Relaxed structures: Ge3Si

In Ge3Si, a fraction x of the Si atoms was replaced by Sn. Every composition used one cell of 12 atoms with 3 of these sites, and the atoms and the lattice relaxed.

Ge3Si (Cm), relaxed in LDA:
{"group": "Cm", "cell": {"a": 6.807, "b": 3.93, "c": 6.806, "beta": 109.47}, "sites": [["Ge", "2a", 0.0015, 0.5, 0.5045], ["Ge", "2a", 0.375, 0, 0.1252], ["Ge", "2a", 0.4985, 0.5, 0.9955], ["Si", "2a", 0.3749, 0.5, 0.6248]]}

Ge9SnSi2 (Cm), relaxed in LDA:
{"group": "Cm", "cell": {"a": 6.919, "b": 11.988, "c": 6.913, "beta": 109.46}, "sites": [["Ge", "2a", 0.2076, 0.5, 0.1248], ["Ge", "2a", 0.3129, 0.5, 0.497], ["Ge", "2a", 0.3372, 0, 0.0181], ["Ge", "4b", 0.2083, 0.1698, 0.1255], ["Ge", "4b", 0.3316, 0.3344, 0.9936], ["Ge", "4b", 0.3436, 0.1788, 0.4995], ["Si", "4b", 0.2085, 0.3345, 0.6245], ["Sn", "2a", 0.2084, 0, 0.6239]]}

Ge3Sn (Cm), relaxed in LDA:
{"group": "Cm", "cell": {"a": 7.163, "b": 4.136, "c": 7.171, "beta": 109.5}, "sites": [["Ge", "2a", 0.0048, 0, 0.0143], ["Ge", "2a", 0.3751, 0, 0.1248], ["Ge", "2a", 0.4947, 0, 0.4847], ["Sn", "2a", 0.3754, 0.5, 0.6262]]}
